Crystal record: La2Y2Al3Ga (P-4m2)

La2Y2Al3Ga was modelled from LaYAl2 (P4/mmm) by relaxing it anew from a structure of space group Fm-3m, then replacing 25% of the Al by Ga in an ordered pattern.

Method
Structure relaxed by r2SCAN in the program VASP. Also run on that structure: the hybrid HSE06 (VASP). Relaxed separately: PBEsol (VASP) and the machine-learned potential PET-OMAD-S.

Computing times, on virtual CPUs of a shared Intel Xeon server
Method | k-points | One run
r2SCAN (VASP) | 7×7×5 | 4.6 min on 1 CPU
PBEsol (VASP) | 7×7×5 | 2.7 min on 1 CPU
revTPSS (VASP) | 7×7×5 | 38 min on 1 CPU
MGGAC (VASP) | 7×7×5 | 8.5 min on 1 CPU
HSE06 (VASP) | 6×6×4 | 7.4 min on 16 CPUs
PET-OMAD-S | n/a | under 1 s on 1 CPU
One run is the wall time to compute the 8-atom cell from scratch, at fixed geometry with those k-points, plus any analysis of its bands, orbitals and charges, which differs between methods. HSE06 (VASP) takes its exact exchange from every second k-point along each axis.

HSE06 tends to make a metal's bands too wide and its moments too large, so a GGA is often nearer to measurement. The density of states is a broadened average over interpolated bands, and can be 20% or more from the value at the Fermi level itself.

Structure
The crystal is tetragonal (P-4m2). Its primitive cell in extended XYZ format, in Å:
8
Lattice="3.6934 -3.6934 0 3.6934 3.6934 0 0 0 7.4101" pbc="T T T"
Ga 1.847 1.847 1.853
Al 1.847 -1.847 5.558
Al 1.847 1.847 5.558
Al 1.847 -1.847 1.853
Y 0 0 3.686
Y 3.693 0 0.019
La 0 0 0.01
La 3.693 0 3.695

Properties
Method | Formation energy (eV/atom) | Volume per atom (Å³) | Bulk modulus (GPa) | Density of states within 0.4 eV of E_F (states/eV per atom)
r2SCAN | −0.471 | 25.27 | n/a | 0.41
HSE06 | n/a | n/a | n/a | 0.30
PBEsol | −0.436 | 24.31 | n/a | 0.47
PET-OMAD-S | −0.416 | 24.17 | 58 | n/a

It has no band gap in r2SCAN. It has none in HSE06 either. r2SCAN in the program GPAW has no result, as it didn't converge within the allowed steps. PBEsol in the program GPAW has no result, as it didn't converge within the allowed steps.

Stability
At 0 K, PET-OMAD-S finds no imaginary vibration in a supercell of 64 atoms. Its r2SCAN energy of mixing from LaYAl2 and LaYGa2 in the Fm-3m structure is +6 meV/atom.